Relaxed structures from a DFT study of S on O's site in Pb2ZrTiO6 (R3m)

They can include metastable forms and reference structures, such as a clean host or a free molecule. Learned potentials proposed many of the starting structures, and made any amorphous part.

A periodic cell (35 O, 12 Pb, 1 S, 6 Ti and 6 Zr atoms), relaxed in HSE06:
60
Lattice="5.7339 -6.621 -4.7477 -2.867 8.2762 -4.7477 5.7339 6.621 4.7477" pbc="T T T"
O 4.18 2.451 -7.62
Ti 2.923 1.683 -6.205
O 5.76 -1.641 -5.34
O 4.349 0.846 -5.334
O 4.393 5.676 -5.267
O 7.13 5.812 -5.263
O 2.915 3.244 -5.232
S 1.369 5.91 -5.189
Pb 5.901 3.252 -4.769
Pb 0.173 3.368 -4.761
Zr 5.637 -0.043 -3.857
Zr 8.658 4.96 -3.903
Zr 3.102 4.93 -3.708
O 7.119 -1.031 -2.851
O 4.035 -0.759 -2.948
O 7.21 4.038 -2.859
O 8.622 6.701 -2.88
O 1.464 8.902 -2.912
O 4.182 9.146 -2.892
O 5.922 1.671 -2.848
O 4.537 3.927 -2.829
O 1.532 4.024 -2.796
O 3.084 6.678 -2.758
O 7.176 9.028 -2.802
Pb 2.699 1.741 -2.502
Pb 8.398 1.672 -2.454
Pb 5.889 6.797 -2.455
Pb 5.943 -3.332 -2.405
Pb 0.026 6.605 -2.447
Ti 2.54 -1.479 -1.737
Ti -0.027 3.3 -1.477
Ti 2.866 8.236 -1.511
Ti 8.643 -1.665 -1.45
Ti 5.722 3.317 -1.438
O 2.552 0.097 -0.681
O 4.135 12.502 -0.689
O 7.212 2.487 -0.579
O 10.062 2.504 -0.552
O 5.753 4.953 -0.565
O 7.232 7.402 -0.559
O 4.36 7.573 -0.577
O 2.789 9.943 -0.619
O 8.51 -0.026 -0.544
O 4.37 2.416 -0.519
O 1.433 2.601 -0.493
O 1.509 7.421 -0.536
Pb 8.45 5.035 -0.174
Pb 5.842 0.05 -0.053
Pb 11.452 -0.005 -0.003
Pb 2.671 4.877 0.007
Zr 2.871 1.605 0.842
Zr 5.545 6.673 0.836
Zr 8.623 1.732 0.89
O 7.11 5.757 1.727
O 8.443 3.473 1.813
O 4.507 10.765 1.818
O 2.88 3.339 1.893
O 4.128 5.776 1.898
O 5.854 8.354 1.926
Pb 5.711 3.198 2.264

A periodic cell (35 O, 12 Pb, 1 S, 6 Ti and 6 Zr atoms, charge +1, net moment 1 μB), relaxed in HSE06:
60
Lattice="5.7339 -6.621 -4.7477 -2.867 8.2762 -4.7477 5.7339 6.621 4.7477" pbc="T T T"
O 4.163 2.471 -7.628
Ti 2.907 1.708 -6.211
O 5.659 -1.658 -5.341
O 4.358 0.888 -5.341
O 7.193 5.876 -5.31
O 2.831 3.273 -5.241
O 4.48 5.575 -5.244
S 1.573 6.245 -5.227
Pb 5.85 3.263 -4.782
Pb 0.084 3.323 -4.735
Zr 5.668 -0.03 -3.857
Zr 8.624 4.951 -3.899
Zr 3.083 4.918 -3.683
O 3.958 -0.654 -3.022
O 4.143 9.179 -2.953
O 0.161 1.752 -2.878
O 7.113 4.093 -2.862
O 8.657 6.683 -2.869
O 1.453 8.853 -2.913
O 7.079 -1.11 -2.846
O 5.966 1.638 -2.81
O 4.447 3.821 -2.801
O 1.416 4.165 -2.835
O 7.149 8.968 -2.798
O 3.159 6.638 -2.685
Pb 2.774 1.671 -2.526
Pb -0.002 6.59 -2.463
Pb 5.861 6.786 -2.484
Pb 5.969 -3.336 -2.445
Pb 8.485 1.687 -2.442
Ti 2.506 -1.526 -1.746
Ti 8.614 -1.674 -1.453
Ti 0.002 3.311 -1.477
Ti 5.764 3.342 -1.456
Ti 2.842 8.213 -1.504
O 2.491 0.1 -0.708
O 8.402 -0.036 -0.553
O 7.244 2.538 -0.552
O 5.631 4.95 -0.575
O 4.411 7.686 -0.573
O 2.739 9.934 -0.625
O 4.252 12.429 -0.615
O 4.471 2.279 -0.489
O 10.11 2.415 -0.547
O 1.474 2.646 -0.522
O 7.268 7.346 -0.538
O 1.524 7.364 -0.525
Pb 8.552 5.17 -0.223
Pb 5.903 0.247 -0.041
Pb 2.715 4.891 -0.003
Zr 2.867 1.579 0.819
Zr 5.551 6.664 0.817
Zr 8.677 1.793 0.901
O 7.035 5.636 1.744
O 4.406 10.662 1.832
O 2.952 3.322 1.874
O 8.626 3.452 1.937
O 4.075 5.846 1.875
Pb 5.628 3.21 2.271
Pb 5.719 6.603 4.732

A periodic cell (35 O, 12 Pb, 1 S, 6 Ti and 6 Zr atoms, charge +6), relaxed in DD-RSH-CAM:
60
Lattice="5.7339 -6.621 -4.7477 -2.867 8.2762 -4.7477 5.7339 6.621 4.7477" pbc="T T T"
O 4.128 2.553 -7.55
O 1.312 2.835 -7.251
S 1.087 4.131 -6.535
Ti 3.034 1.627 -6.102
O 7.17 5.764 -5.328
O 4.057 5.87 -5.332
O 5.767 -1.644 -5.226
O 4.354 0.815 -5.209
O -1.188 5.802 -5.204
O 2.934 3.185 -5.097
Pb 5.964 3.149 -4.993
Pb 2.997 8.042 -4.876
Zr 8.638 5.139 -3.956
Zr 3.088 4.854 -3.814
Zr 5.546 -0.045 -3.72
O 1.345 4.18 -2.961
O 7.185 -0.953 -2.906
O 2.735 6.728 -2.889
O 4.155 9.109 -2.926
O 5.868 1.755 -2.797
Pb 8.305 1.878 -2.841
O 7.281 4.145 -2.811
O 8.507 6.827 -2.843
O 4.459 4.116 -2.718
Pb 6.28 -3.081 -2.644
Pb 2.519 1.872 -2.557
O 1.47 9.226 -2.637
O 4.297 -1.022 -2.469
Pb 2.882 11.265 -2.532
Pb 0.196 6.49 -2.39
Pb 5.887 6.557 -2.443
Ti 8.806 -1.631 -1.594
Ti 2.624 -1.339 -1.603
Ti 2.926 8.223 -1.557
Ti 5.61 3.259 -1.472
Ti -0.112 3.34 -1.328
O 5.876 4.988 -0.574
Pb 8.296 4.98 -0.552
O 4.324 7.446 -0.576
O 8.492 -0.116 -0.521
O 2.686 0.062 -0.456
O 1.386 2.527 -0.531
O 7.194 2.608 -0.54
O 7.247 7.37 -0.548
O 1.517 7.501 -0.475
O 3.005 9.909 -0.476
O 4.365 2.548 -0.402
O 10.087 2.473 -0.39
Pb 2.749 5.127 -0.111
Pb 0.196 0.184 -0.001
Pb 5.48 9.891 0.3
Zr 8.442 1.539 0.498
Zr 5.664 6.596 0.803
Zr 2.944 1.643 0.884
O 4.173 5.729 1.872
O 7.205 5.798 1.918
O 5.809 8.388 1.871
O 2.759 3.402 1.968
O 4.371 10.725 1.978
O 8.689 3.194 2.115

A periodic cell (35 O, 12 Pb, 1 S, 6 Ti and 6 Zr atoms, charge +5, net moment 1 μB), relaxed in DD-RSH-CAM:
60
Lattice="5.7339 -6.621 -4.7477 -2.867 8.2762 -4.7477 5.7339 6.621 4.7477" pbc="T T T"
O 4.147 2.542 -7.551
O 1.315 2.886 -7.257
S 1.115 4.228 -6.549
Ti 3.021 1.637 -6.113
O 4.079 5.886 -5.355
O 7.15 5.781 -5.283
O 5.776 -1.651 -5.22
O 4.324 0.799 -5.218
O -1.248 5.812 -5.232
O 2.93 3.188 -5.105
Pb 6.017 3.149 -5.027
Pb 3.016 8.032 -4.918
Zr 8.654 5.117 -3.925
Zr 3.093 4.837 -3.84
Zr 5.556 -0.035 -3.748
O 7.233 -0.868 -2.913
O 1.383 4.162 -2.926
O 2.731 6.727 -2.914
O 8.484 6.842 -2.854
O 4.148 9.12 -2.878
Pb 6.298 -3.075 -2.754
O 5.904 1.771 -2.819
Pb 8.296 1.784 -2.796
O 4.464 4.128 -2.723
O 7.258 4.215 -2.745
O 1.466 9.197 -2.66
O 4.32 -0.987 -2.46
Pb 2.51 1.894 -2.548
Pb 2.86 11.285 -2.506
Pb 0.199 6.445 -2.402
Pb 5.926 6.526 -2.448
Ti 8.792 -1.644 -1.569
Ti 2.623 -1.353 -1.624
Ti 2.903 8.204 -1.582
Ti 5.622 3.273 -1.477
Ti -0.12 3.323 -1.352
O 7.221 7.377 -0.552
O 8.493 -0.09 -0.501
O 2.689 0.042 -0.46
O 1.408 2.53 -0.511
O 7.205 2.599 -0.535
Pb 8.317 4.945 -0.547
O 5.848 4.975 -0.54
O 4.255 7.416 -0.532
O 1.47 7.477 -0.517
O 2.858 9.909 -0.463
O 4.373 2.531 -0.43
O 10.083 2.472 -0.4
Pb 2.785 5.132 -0.113
Pb 0.191 0.174 -0.009
Pb 5.443 9.794 0.249
Zr 8.443 1.549 0.556
Zr 5.664 6.596 0.825
Zr 2.947 1.638 0.869
O 4.193 5.737 1.914
O 7.219 5.78 1.897
O 2.844 3.409 1.968
O 5.83 8.33 1.972
O 4.358 10.75 2.028
O 8.685 3.277 2.066

A periodic cell (35 O, 12 Pb, 1 S, 6 Ti and 6 Zr atoms, charge +4), relaxed in DD-RSH-CAM:
60
Lattice="5.7339 -6.621 -4.7477 -2.867 8.2762 -4.7477 5.7339 6.621 4.7477" pbc="T T T"
O 4.185 2.504 -7.57
O 3.014 0.039 -7.496
Ti 2.929 1.49 -6.329
S 1.312 4.171 -5.712
O 5.56 -1.631 -5.309
O 4.173 5.82 -5.292
O 7.104 5.848 -5.254
O 4.248 0.981 -5.203
O 2.581 3.341 -5.209
Pb 3.073 -1.725 -4.918
Pb 5.806 3.218 -4.747
Zr 5.727 0.009 -3.875
Zr 8.485 5.063 -3.918
Zr 3.026 5.014 -3.706
O 7.227 8.846 -2.988
O 4.293 9.12 -2.893
O 7.154 -0.931 -2.835
O 4.165 -0.843 -2.831
O 5.672 1.735 -2.811
O 4.394 4.03 -2.821
O 7.103 4.071 -2.832
O 2.865 6.766 -2.768
Pb 6.221 -3.088 -2.705
O 1.572 9.186 -2.704
O 1.408 4.246 -2.637
Pb -0.054 6.314 -2.568
Pb 3.122 1.677 -2.458
Pb 5.8 6.94 -2.51
Pb 8.584 1.658 -2.36
Ti 2.604 -1.446 -1.689
Ti 2.714 8.212 -1.567
Ti 8.693 -1.591 -1.518
Ti 0.139 3.32 -1.526
Ti 5.793 3.36 -1.456
O 8.484 0.016 -0.586
O 9.996 2.527 -0.571
O 7.148 7.444 -0.619
O 4.367 12.461 -0.562
O 2.915 -0.017 -0.495
O 7.119 2.441 -0.541
O 1.337 2.476 -0.465
O 4.275 2.549 -0.516
O 5.659 4.941 -0.456
O 1.445 7.561 -0.469
O 4.372 7.68 -0.529
O 3.044 9.993 -0.527
Pb 6.054 0.107 -0.159
Pb 0.065 0.21 -0.083
Pb 3.051 4.819 -0.052
Pb 5.108 9.673 0.104
Zr 5.729 6.612 0.791
Zr 2.945 1.551 0.905
Zr 8.707 1.771 0.927
O 8.389 3.565 1.804
O 5.668 8.48 1.826
O 4.402 10.813 1.81
O 2.787 3.415 1.87
O 4.162 5.804 1.9
O 7.142 5.968 2.026
Pb 5.877 3.173 2.224

A periodic cell (35 O, 12 Pb, 1 S, 6 Ti and 6 Zr atoms, charge +3, net moment 1 μB), relaxed in DD-RSH-CAM:
60
Lattice="5.7339 -6.621 -4.7477 -2.867 8.2762 -4.7477 5.7339 6.621 4.7477" pbc="T T T"
O 4.154 2.52 -7.577
Ti 2.927 1.509 -6.329
S 1.638 4.343 -5.787
O 5.566 -1.646 -5.273
O 7.148 5.844 -5.285
O 4.228 0.93 -5.229
O 2.739 3.336 -5.185
O 4.299 5.834 -5.235
Pb 3.101 -1.709 -4.912
Pb 5.829 3.255 -4.751
Zr 5.735 0.021 -3.86
Zr 8.522 5.026 -3.878
Zr 3.061 5.047 -3.712
Pb 6.244 -3.102 -2.954
O 7.181 8.894 -2.95
O 4.266 9.095 -2.866
O 7.154 -0.921 -2.816
O 4.141 -0.804 -2.841
O 5.662 1.744 -2.825
O 4.387 4.026 -2.777
O 7.08 4.091 -2.812
O 8.667 6.704 -2.784
O 2.796 6.782 -2.812
O 1.558 9.164 -2.755
O 1.375 4.249 -2.69
Pb 3.146 1.685 -2.472
Pb 0.013 6.324 -2.516
Pb 5.805 6.946 -2.487
Pb 8.651 1.636 -2.369
Ti 2.58 -1.475 -1.695
Ti 0.121 3.288 -1.588
Ti 8.641 -1.615 -1.46
Ti 2.732 8.224 -1.519
Ti 5.798 3.374 -1.447
O 8.514 0.021 -0.567
O 9.998 2.521 -0.55
O 7.124 7.461 -0.605
O 2.895 -0.046 -0.498
O 7.114 2.439 -0.524
O 1.329 2.486 -0.471
O 4.279 2.499 -0.523
O 1.398 7.523 -0.507
O 4.269 7.539 -0.545
O 2.879 9.965 -0.523
O 4.368 12.415 -0.548
O 5.638 4.923 -0.434
Pb 6.004 0.13 -0.116
Pb 0.007 0.174 -0.063
Pb 3.105 4.87 -0.047
Pb 5.204 9.761 -0.028
Zr 5.704 6.657 0.811
Zr 2.94 1.532 0.876
Zr 8.656 1.778 0.921
O 2.829 3.402 1.859
O 8.489 3.548 1.85
O 4.149 5.821 1.891
O 5.638 8.438 1.892
O 4.358 10.808 1.877
O 7.106 5.895 2.015
Pb 5.733 3.198 2.287

A periodic cell (35 O, 12 Pb, 1 S, 6 Ti and 6 Zr atoms, charge +2), relaxed in DD-RSH-CAM:
60
Lattice="5.7339 -6.621 -4.7477 -2.867 8.2762 -4.7477 5.7339 6.621 4.7477" pbc="T T T"
O 4.199 2.419 -7.599
Ti 2.923 1.62 -6.274
O 4.275 0.713 -5.362
O 5.76 -1.695 -5.299
O 4.42 5.595 -5.279
O 7.123 5.707 -5.302
O 2.941 3.142 -5.217
S 1.486 5.909 -5.193
Pb 2.878 -1.387 -4.907
Pb 5.703 -6.447 -4.788
Pb 5.967 3.299 -4.727
Pb 0.028 3.374 -4.656
Zr 5.759 -0.017 -3.865
Zr 8.623 5.047 -3.86
Zr 3.079 4.575 -3.846
O 2.191 6.484 -3.81
O 4.055 -0.675 -2.981
O 5.766 1.688 -2.863
O 4.236 8.926 -2.871
O 7.168 -1.032 -2.812
O 1.439 3.969 -2.793
O 7.19 4.012 -2.789
O 8.54 6.727 -2.835
O 1.555 9.02 -2.797
O 7.177 9.001 -2.818
O 2.916 -3.155 -2.651
O 4.534 4.067 -2.71
Pb 6.108 -3.313 -2.531
Pb 5.846 6.942 -2.533
Pb 3.11 1.569 -2.426
Pb -0.002 6.56 -2.382
Pb 8.672 1.836 -2.344
Ti 2.484 -1.493 -1.674
Ti 8.584 -1.643 -1.411
Ti 0.086 3.289 -1.447
Ti 5.809 3.397 -1.423
Ti 2.851 8.452 -1.444
O 4.23 7.355 -0.679
O 2.703 0.062 -0.632
O 1.475 7.388 -0.632
O 7.174 7.371 -0.572
O 4.118 12.551 -0.614
O 8.55 -0.087 -0.496
O 4.376 2.38 -0.533
O 7.194 2.413 -0.473
O 10.027 2.462 -0.505
O 1.359 2.476 -0.449
O 5.744 4.865 -0.429
O 2.854 9.89 -0.441
Pb 5.98 0.3 -0.189
Pb 2.836 4.924 0.012
Zr 5.595 6.712 0.773
Zr 2.938 1.552 0.875
Zr 8.635 1.84 1.009
O 2.867 3.331 1.835
O 7.095 5.755 1.795
O 4.208 5.658 1.888
O 5.608 8.363 1.897
O 4.422 10.784 1.866
Pb 5.492 3.557 2.214

A periodic cell (35 O, 12 Pb, 1 S, 6 Ti and 6 Zr atoms), relaxed in DD-RSH-CAM:
60
Lattice="5.7339 -6.621 -4.7477 -2.867 8.2762 -4.7477 5.7339 6.621 4.7477" pbc="T T T"
O 4.196 2.427 -7.629
Pb 3.1 4.928 -7.134
Ti 2.93 1.686 -6.215
O 4.336 0.82 -5.35
O 5.777 -1.644 -5.343
O 2.948 3.239 -5.251
O 4.389 5.695 -5.269
O 7.128 5.795 -5.284
S 1.36 5.89 -5.193
Pb 5.915 3.242 -4.741
Pb 0.174 3.364 -4.729
Pb 8.585 8.274 -4.732
Zr 5.623 -0.046 -3.855
Zr 8.659 4.961 -3.897
Zr 3.108 4.933 -3.696
O 4.034 -0.783 -2.954
O 7.129 -1.007 -2.863
O 5.904 1.674 -2.866
O 7.215 4.021 -2.87
O -1.22 4.156 -2.929
O 8.601 6.704 -2.898
O 1.488 8.933 -2.914
O 4.207 9.122 -2.892
O 1.535 4.004 -2.815
O 4.553 3.951 -2.819
O 3.054 6.686 -2.766
O 7.193 9.044 -2.821
Pb 2.685 1.751 -2.48
Pb 2.832 11.47 -2.455
Pb 8.387 1.659 -2.435
Pb 0.038 6.611 -2.419
Pb 5.896 6.814 -2.432
Ti 2.528 -1.47 -1.732
Ti -0.038 3.304 -1.475
Ti 2.879 8.234 -1.507
Ti 8.643 -1.662 -1.447
Ti 5.711 3.315 -1.433
O 2.57 0.098 -0.683
O 4.125 12.507 -0.698
O 8.527 -0.033 -0.552
O 7.196 2.462 -0.591
O 10.051 2.524 -0.556
O 5.785 4.939 -0.558
O 1.496 7.441 -0.562
O 7.227 7.425 -0.582
O 4.349 7.542 -0.575
O 2.813 9.94 -0.624
O 4.357 2.433 -0.53
O 1.425 2.579 -0.518
Pb 8.441 5.039 -0.161
Pb 5.841 0.04 -0.018
Pb 2.67 4.88 0.024
Zr 2.878 1.602 0.844
Zr 5.539 6.672 0.848
Zr 8.62 1.742 0.892
O 7.126 5.793 1.729
O 8.41 3.489 1.797
O 2.851 3.346 1.875
O 4.133 5.751 1.897
O 5.83 8.364 1.922

A periodic cell (35 O, 12 Pb, 1 S, 6 Ti and 6 Zr atoms, charge +1, net moment 1 μB), relaxed in DD-RSH-CAM:
60
Lattice="5.7339 -6.621 -4.7477 -2.867 8.2762 -4.7477 5.7339 6.621 4.7477" pbc="T T T"
O 4.18 2.438 -7.633
Ti 2.913 1.711 -6.224
O 5.727 -1.655 -5.351
O 4.321 0.819 -5.367
O 2.902 3.265 -5.259
O 4.45 5.628 -5.258
O 7.172 5.809 -5.319
S 1.552 6.2 -5.234
Pb 5.889 3.224 -4.733
Pb 0.134 3.336 -4.676
Pb 8.572 8.243 -4.74
Zr 5.655 -0.047 -3.857
Zr 8.628 4.946 -3.891
Zr 3.108 4.931 -3.673
O 3.986 -0.687 -3.014
O 4.201 9.106 -2.955
O 7.116 -1.065 -2.855
O 5.919 1.653 -2.869
O 1.458 4.108 -2.856
O 8.604 6.691 -2.901
O 1.51 8.924 -2.934
O 4.506 3.891 -2.787
O 7.174 4.02 -2.836
O 7.177 9.009 -2.824
O 3.086 6.653 -2.7
Pb 2.761 1.665 -2.486
Pb 5.863 6.872 -2.469
Pb 6.024 -3.347 -2.407
Pb 8.437 1.666 -2.415
Pb 0.01 6.573 -2.437
Pb 2.71 11.485 -2.434
Ti 2.486 -1.525 -1.751
Ti -0.018 3.306 -1.474
Ti 2.847 8.208 -1.502
Ti 8.617 -1.659 -1.438
Ti 5.751 3.34 -1.449
O 2.533 0.1 -0.703
O 8.494 -0.056 -0.554
O 7.194 2.407 -0.565
O 10.063 2.479 -0.564
O 1.487 7.416 -0.558
O 7.243 7.395 -0.578
O 4.378 7.613 -0.579
O 2.773 9.936 -0.63
O 4.193 12.483 -0.646
O 4.433 2.311 -0.522
O 1.443 2.606 -0.537
O 5.73 4.92 -0.545
Pb 8.506 5.205 -0.195
Pb 5.874 0.235 0.004
Pb 2.7 4.866 0.032
Zr 2.861 1.565 0.806
Zr 5.535 6.657 0.827
Zr 8.664 1.816 0.904
O 7.094 5.768 1.745
O 4.459 10.74 1.829
O 2.889 3.316 1.854
O 8.526 3.488 1.901
O 4.111 5.773 1.876
O 5.836 8.396 1.854

A periodic cell (36 O, 12 Pb, 6 Ti and 6 Zr atoms), relaxed in HSE06:
60
Lattice="5.7339 -6.621 -4.7477 -2.867 8.2762 -4.7477 5.7339 6.621 4.7477" pbc="T T T"
O 4.203 2.463 -7.628
Ti 2.899 1.648 -6.239
O 5.67 -1.66 -5.342
O 4.273 0.836 -5.319
O 2.865 3.299 -5.332
O 1.437 5.795 -5.331
O 4.321 5.766 -5.329
O 7.175 5.794 -5.343
Pb 2.962 -1.665 -4.766
Pb 5.702 3.291 -4.751
Pb -2.82 8.253 -4.756
Zr 5.804 -0.035 -3.887
Zr 8.57 4.95 -3.879
Zr 2.866 4.96 -3.87
O 7.239 -0.93 -2.868
O 4.213 -0.846 -2.899
O 5.652 1.721 -2.89
O 4.35 4.05 -2.893
O 1.312 4.123 -2.875
O 7.063 4.06 -2.871
O 2.857 6.71 -2.886
O 8.631 6.703 -2.898
O 4.259 9.01 -2.896
O 7.23 8.995 -2.898
O 1.555 9.079 -2.889
Pb 3.11 1.601 -2.469
Pb 8.757 1.621 -2.453
Pb 5.799 -3.323 -2.426
Pb -0.02 6.494 -2.45
Pb 5.741 6.762 -2.441
Ti 2.88 -1.674 -1.49
Ti 8.614 -1.665 -1.503
Ti 0.069 3.264 -1.503
Ti 5.792 3.327 -1.487
Ti 2.86 8.254 -1.495
O 2.876 -0.016 -0.577
O 8.604 -0.02 -0.596
O 4.287 2.479 -0.591
O 7.13 2.477 -0.554
O 10.026 2.475 -0.597
O 5.671 4.939 -0.556
O 1.443 7.448 -0.569
O 7.164 7.435 -0.593
O 4.293 7.454 -0.588
O 2.889 9.921 -0.595
O 4.329 12.397 -0.579
O 1.395 2.497 -0.543
Pb 5.768 -0.001 -0.013
Pb 2.993 4.927 -0.032
Pb 5.695 9.947 -0.019
Zr 2.9 1.631 0.87
Zr 8.628 1.659 0.858
Zr 5.793 6.609 0.872
O 2.904 3.398 1.847
O 4.357 10.718 1.84
O 8.635 3.401 1.858
O 7.244 5.718 1.876
O 4.213 5.777 1.85
O 5.67 8.376 1.863
Pb 5.743 3.278 2.319

A periodic cell (36 O, 12 Pb, 6 Ti and 6 Zr atoms), relaxed in DD-RSH-CAM:
60
Lattice="5.7339 -6.621 -4.7477 -2.867 8.2762 -4.7477 5.7339 6.621 4.7477" pbc="T T T"
O 4.229 2.458 -7.644
Ti 2.877 1.667 -6.239
O 7.18 5.795 -5.353
O 5.69 -1.658 -5.349
O 4.28 0.826 -5.347
O 2.907 3.299 -5.334
O 1.44 5.8 -5.333
O 4.334 5.783 -5.345
Pb 2.917 -1.641 -4.733
Pb 5.662 3.293 -4.732
Pb -2.785 8.261 -4.743
Pb 2.96 8.278 -4.738
Zr 5.79 -0.028 -3.89
Zr 2.843 4.962 -3.86
Zr 8.55 4.958 -3.879
O 7.243 -0.917 -2.882
O 4.211 -0.843 -2.901
O 5.647 1.727 -2.9
O 1.324 4.112 -2.871
O 4.359 4.076 -2.906
O 7.065 4.059 -2.876
O 2.9 6.721 -2.889
O 8.662 6.711 -2.908
O 4.279 9.033 -2.914
O 7.265 9.023 -2.893
O 1.575 9.082 -2.877
Pb 5.872 -3.317 -2.413
Pb 3.075 1.602 -2.437
Pb 8.704 1.644 -2.404
Pb -0.121 6.485 -2.433
Pb 5.69 6.735 -2.408
Ti 2.91 -1.674 -1.494
Ti 8.631 -1.656 -1.506
Ti 0.073 3.27 -1.496
Ti 5.778 3.331 -1.491
Ti 2.833 8.261 -1.496
O 2.881 -0.006 -0.587
O 8.606 -0.01 -0.608
O 1.401 2.495 -0.554
O 4.297 2.487 -0.595
O 7.141 2.483 -0.583
O 10.031 2.482 -0.608
O 5.7 4.948 -0.578
O 1.467 7.463 -0.558
O 4.313 7.464 -0.606
O 7.181 7.453 -0.598
O 2.929 9.928 -0.596
O 4.336 12.417 -0.597
Pb 2.96 4.924 -0.005
Pb 5.647 9.94 0
Zr 2.924 1.625 0.877
Zr 8.66 1.67 0.872
Zr 5.774 6.624 0.876
O 2.87 3.397 1.846
O 4.216 5.761 1.843
O 4.373 10.759 1.825
O 8.614 3.413 1.855
O 7.249 5.738 1.856
O 5.67 8.392 1.856
Pb 5.811 3.301 2.335

A periodic cell (35 O, 12 Pb, 1 S, 6 Ti and 6 Zr atoms, charge +5, atomic moments summing to 0.8 μB), relaxed in r2SCAN:
60
Lattice="5.7339 -6.621 -4.7477 -2.867 8.2762 -4.7477 5.7339 6.621 4.7477" pbc="T T T"
O 4.122 2.568 -7.563
O 1.34 2.856 -7.214
S 1.167 4.226 -6.492
Ti 2.986 1.642 -6.16
O 4.056 5.901 -5.372
O 7.124 5.746 -5.26
O 5.803 -1.652 -5.208
O 4.315 0.786 -5.241
O -1.208 5.762 -5.184
O 2.917 3.194 -5.081
Pb 5.956 3.182 -5.077
Zr 3.054 4.87 -3.854
Zr 8.622 5.097 -3.931
Zr 5.602 -0.016 -3.794
O 7.275 -0.824 -2.892
O 1.338 4.17 -2.911
O 2.686 6.751 -2.93
O 8.44 6.868 -2.879
Pb 6.261 -3.072 -2.834
Pb 8.336 1.737 -2.827
O 5.896 1.779 -2.805
O 4.157 9.153 -2.821
O 4.431 4.167 -2.707
O 7.215 4.232 -2.697
Pb 2.573 1.876 -2.628
O 1.441 9.22 -2.607
Pb 0.146 6.458 -2.464
Pb 5.9 6.536 -2.491
O 4.385 -1.007 -2.438
Ti 8.754 -1.649 -1.577
Ti 2.669 -1.4 -1.612
Ti 2.876 8.212 -1.597
Ti 5.659 3.289 -1.497
Ti -0.077 3.321 -1.4
O 8.51 -0.098 -0.454
O 1.469 2.533 -0.53
O 7.23 2.632 -0.487
Pb 8.367 4.918 -0.537
O 5.829 4.975 -0.511
O 4.229 7.398 -0.508
O 7.205 7.397 -0.525
O 1.441 7.47 -0.478
O 2.755 0.002 -0.433
O 10.14 2.437 -0.353
O 4.4 2.513 -0.409
O 2.845 9.893 -0.396
Pb 5.847 -0.201 -0.274
Pb 2.801 5.109 -0.174
Pb 0.15 0.167 -0.089
Pb 5.383 9.77 0.193
Zr 8.462 1.554 0.596
Zr 2.937 1.644 0.844
Zr 5.683 6.596 0.819
O 7.248 5.749 1.903
O 2.845 3.404 1.969
O 4.228 5.738 1.958
O 5.839 8.325 2.005
O 8.717 3.281 2.094
O 4.314 10.749 2.077
Pb 5.711 3.047 2.182

A periodic cell (35 O, 12 Pb, 1 S, 6 Ti and 6 Zr atoms, charge +2), relaxed in r2SCAN:
60
Lattice="5.7339 -6.621 -4.7477 -2.867 8.2762 -4.7477 5.7339 6.621 4.7477" pbc="T T T"
O 4.192 2.439 -7.575
Ti 2.912 1.638 -6.281
O 5.723 -1.69 -5.26
O 4.283 0.74 -5.33
O 7.13 5.685 -5.286
O 2.916 3.166 -5.187
O 4.424 5.6 -5.237
S 1.481 5.93 -5.182
Pb 2.885 -1.406 -4.961
Pb 5.954 3.314 -4.802
Pb 0.058 3.398 -4.712
Zr 5.76 -0.011 -3.87
Zr 8.631 5.033 -3.872
Zr 3.084 4.622 -3.837
O 2.178 6.542 -3.771
O 4.041 -0.681 -2.961
O 5.745 1.715 -2.851
O 4.228 8.893 -2.872
O 7.161 -1.009 -2.771
O 1.448 4.001 -2.751
O 7.199 4.005 -2.764
O 8.55 6.712 -2.808
O 1.534 9.041 -2.761
O 7.186 8.994 -2.797
O 4.533 4.119 -2.674
Pb 6.07 -3.308 -2.571
O 2.961 -3.187 -2.616
Pb 5.847 6.894 -2.593
Pb 3.09 1.58 -2.481
Pb 8.683 1.837 -2.398
Pb -0.026 6.565 -2.429
Ti 2.51 -1.503 -1.688
Ti 0.077 3.297 -1.464
Ti 2.853 8.422 -1.466
Ti 8.593 -1.64 -1.425
Ti 5.822 3.379 -1.432
O 4.216 7.283 -0.703
O 2.688 0.065 -0.618
O 1.462 7.355 -0.622
O 4.133 12.53 -0.6
O 8.579 -0.068 -0.459
O 4.37 2.381 -0.516
O 7.201 2.403 -0.46
O 10.026 2.446 -0.492
O 7.162 7.378 -0.549
O 1.363 2.478 -0.419
O 5.754 4.851 -0.383
O 2.885 9.865 -0.415
Pb 5.963 0.278 -0.257
Pb -0.025 0.166 -0.104
Pb 2.841 4.939 -0.052
Zr 5.599 6.707 0.755
Zr 2.935 1.564 0.86
Zr 8.639 1.803 0.99
O 7.09 5.742 1.795
O 2.87 3.353 1.857
O 4.206 5.674 1.919
O 5.631 8.371 1.909
O 4.429 10.774 1.893
Pb 5.496 3.541 2.153
